BaTiH4 (R-3m)

This crystal was derived from SrTiH4 (R-3m; itself made from PuH2 by substitution) by replacing Sr by Ba.

PBEsol: plane-wave DFT (our DFT code), gave the structure
HSE06: hybrid DFT (our DFT code), relaxed for itself
MACE-MPA-0: machine-learned potential, relaxed for itself
rMS-RPBEl: meta-GGA DFT (VASP), relaxed for itself

Computing times, on virtual CPUs of a shared AMD EPYC server
Method | k-points | One run
PBEsol (our DFT code) | 11×11×11 | 26 s on 1 CPU
rMS-RPBEl (VASP) | 11×11×11 | not given
r2SCAN (our DFT code) | 11×11×11 | 22 s on 1 CPU
HSE06 (our DFT code) | 9×9×9 | 34 s on 4 CPUs
HISS (our DFT code) | 9×9×9 | 45 s on 4 CPUs
RPA@r2SCAN (VASP) | n/a | not given
MACE-MPA-0 | n/a | under 1 s on 1 CPU
One run is the wall time to compute the 6-atom cell from scratch, at fixed geometry with those k-points, plus any analysis of its bands, orbitals and charges, which differs between methods. The RPA's time for a cell covers about twenty starts of its program, on the primitive cell and several k-meshes, which count as one run.

HSE06 tends to make a metal's bands too wide and its moments too large, so a GGA is often nearer to measurement. rMS-RPBEl is a regularised meta-GGA “made simple”, meant for molecules on metals. The density of states is a broadened average over interpolated bands, and can be 20% or more from the value at the Fermi level itself.

The crystal is trigonal (R-3m). Its primitive cell in extended XYZ format, in Å:
6
Lattice="1.7219 2.9824 0 -1.7219 2.9824 0 0 -1.9883 6.5486" pbc="T T T"
H 0 1.988 0.449
H 0 0 1.824
H 0 3.977 4.725
H 0 1.988 6.099
Ti 0 0 0
Ba 0 1.988 3.274

Formation energy (eV/atom): PBEsol gives −0.293, HSE06 gives −0.230, MACE-MPA-0 gives −0.278, rMS-RPBEl gives −0.137
Volume per atom (Å³): PBEsol gives 11.21, HSE06 gives 11.63, MACE-MPA-0 gives 11.99, rMS-RPBEl gives 12.04
Bulk modulus (GPa): PBEsol gives 61, HSE06 gives 61, MACE-MPA-0 gives 40
Density of states at E_F (states/eV per atom): PBEsol gives 0.48, HSE06 gives 0.29, rMS-RPBEl gives 0.45
Shear modulus (GPa): PBEsol gives 30, HSE06 gives 33, MACE-MPA-0 gives 24
Debye temperature from elasticity (K): PBEsol gives 377, HSE06 gives 397, MACE-MPA-0 gives 338

It has no band gap in PBEsol, and the states at the Fermi level are mainly Ti d and Ba d. It has none in HSE06 or HISS either.

At 0 K, PBEsol finds no imaginary vibration at the zone centre, though MACE-MPA-0 finds it unstable, with imaginary vibration in a supercell of 48 atoms (down to 75i cm⁻¹). The RPA's numerical error is about 5 meV per atom in a crystal with a clear gap and 15 in one without, or at times three times that, so it doesn't resolve smaller differences. In RPA@r2SCAN (VASP), at the PBEsol geometry and so with some strain energy, this crystal's formation energy from the elements is −0.209 eV/atom.